Hf4AuMgAl6 (C2/m)

This crystal was derived from Hf4AuAgAl6 (C2/m; itself made from Hf2AuAl3 by substitution) by replacing Ag by Mg.

Structure relaxed by PBEsol in the program Quantum ESPRESSO. Relaxed separately: the machine-learned potential MACE-MPA-0.

Computing times, on virtual CPUs of a shared server
Method | k-points | One run
PBEsol (Quantum ESPRESSO) | 7×7×4 | 3.6 min on 8 CPUs
MACE-MPA-0 | n/a | under 1 s on 1 CPU
One run is the wall time to compute the 12-atom cell from scratch, at fixed geometry with those k-points, plus any analysis of its bands, orbitals and charges, which differs between methods.

The density of states is a broadened average over interpolated bands, and can be 20% or more from the value at the Fermi level itself.

The crystal is monoclinic (C2/m). Its primitive cell in POSCAR format:
Hf4AuMgAl6
1.0
2.5789 -4.5921 0.0136
5.2667 -0.0197 0.0136
-2.6937 1.5834 8.6234
Al Mg Hf Au
6 1 4 1
Direct
0.5 0 0
0.2522 0.2522 0.2535
0 0.5 0
0 0.5 0.5
0.7478 0.7478 0.7465
0.5 0 0.5
0 0 0
0.565 0.565 0.1886
0.9352 0.9352 0.3123
0.0648 0.0648 0.6877
0.435 0.435 0.8114
0.5 0.5 0.5

Property | PBEsol | MACE-MPA-0
Formation energy (eV/atom) | −0.421 | −0.407
Volume per atom (Å³) | 17.36 | 17.87
Bulk modulus (GPa) | n/a | 134
Density of states within 0.4 eV of E_F (states/eV per atom) | 0.57 | n/a

It has no band gap in PBEsol, and the states at the Fermi level are mainly Hf d.

At 0 K, MACE-MPA-0 finds no imaginary vibration in a supercell of 48 atoms.